Relaxed structures: Fe

In pure Fe, one Fe atom in 32 was replaced by Al, Ge or Sb. All runs used one cell of 32 atoms, in which the atoms and the lattice relaxed.

Al substituting for Fe in Fe (Im-3m), 1 in 32, spin-polarized, relaxed in PBEsol:
{"group": "Fm-3m", "cell": {"a": 11.169}, "sites": [["Al", "4a", 0, 0, 0], ["Fe", "4b", 0, 0, 0.5], ["Fe", "8c", 0.25, 0.25, 0.25], ["Fe", "24d", 0, 0.25, 0.25], ["Fe", "24e", 0, 0, 0.2479], ["Fe", "32f", 0.1246, 0.1246, 0.3754], ["Fe", "32f", 0.1273, 0.1273, 0.1273]]}

Ge substituting for Fe in Fe (Im-3m), 1 in 32, spin-polarized, relaxed in PBEsol:
{"group": "Fm-3m", "cell": {"a": 11.177}, "sites": [["Fe", "4b", 0, 0, 0.5], ["Fe", "8c", 0.25, 0.25, 0.25], ["Fe", "24d", 0, 0.25, 0.25], ["Fe", "24e", 0, 0, 0.249], ["Fe", "32f", 0.1246, 0.1246, 0.3754], ["Fe", "32f", 0.1269, 0.1269, 0.1269], ["Ge", "4a", 0, 0, 0]]}

Sb substituting for Fe in Fe (Im-3m), 1 in 32, spin-polarized, relaxed in PBEsol:
{"group": "Fm-3m", "cell": {"a": 11.249}, "sites": [["Fe", "4b", 0, 0, 0.5], ["Fe", "8c", 0.25, 0.25, 0.25], ["Fe", "24d", 0, 0.25, 0.25], ["Fe", "24e", 0, 0, 0.2509], ["Fe", "32f", 0.1243, 0.1243, 0.3757], ["Fe", "32f", 0.1296, 0.1296, 0.1296], ["Sb", "4a", 0, 0, 0]]}
